Relaxed structures: Au4GeBi2

Films of Au4GeBi2 were cut with (010) or (110) faces. Each has the bulk's composition, and bare surfaces. Indices refer to the conventional cell of the ordered crystal (P21/m). The in-plane lattice was held at the bulk's, and all atoms relaxed.

The (010) surface of Au4GeBi2 (P21/m), 9.2 Å film, relaxed in PBEsol:
21
Lattice="7.6172 -0.0028 0 -1.3919 6.5666 0 0 0 22.0511" pbc="T T F"
Au 7.038 1.983 7.007
Ge 5.578 4.022 7.473
Au 4.316 6.226 7.916
Au 3.98 1.973 7.999
Bi 1.545 0.515 8.07
Bi 2.25 4.324 8.147
Au -0.589 4.636 9.49
Au 6.236 1.937 9.604
Au 1.732 0.303 11.026
Bi 3.718 2.273 11.026
Ge 0.581 2.639 11.026
Au 2.142 4.683 11.026
Bi 4.753 5.904 11.026
Au 6.236 1.937 12.448
Au -0.589 4.636 12.561
Bi 2.25 4.324 13.904
Bi 1.545 0.515 13.981
Au 3.98 1.973 14.052
Au 4.316 6.226 14.135
Ge 5.578 4.022 14.578
Au 7.038 1.983 15.044

The (110) surface of Au4GeBi2 (P21/m), 9.0 Å film, relaxed in PBEsol:
28
Lattice="7.6172 -0.002 0 -1.3919 8.9955 0 0 0 21.5385" pbc="T T F"
Bi 3.373 5.556 7.01
Bi 0.797 2.836 7.18
Ge 3.801 1.286 7.425
Au 0.648 5.577 7.78
Au 3.852 8.104 8.124
Au 0.971 8.275 8.227
Au 6.148 1.716 8.472
Au 5.807 4.472 8.452
Ge 6.217 7.074 8.538
Au 3.341 3.349 8.95
Au 1.237 1.487 9.604
Bi 2.869 6.092 10.186
Au 5.429 8.604 10.519
Bi 0.412 4.063 10.682
Bi 4.425 1.323 10.856
Au 5.633 5.775 11.019
Bi 0.576 8.289 11.352
Au 3.6 3.899 11.934
Au 1.495 2.037 12.589
Ge 4.845 7.305 13.001
Au 6.647 0.912 13.087
Au 6.306 3.668 13.067
Au 2.474 6.106 13.311
Au -0.408 6.277 13.415
Au 2.797 8.805 13.759
Ge 1.035 4.1 14.114
Bi 4.04 2.55 14.359
Bi 0.072 8.825 14.528
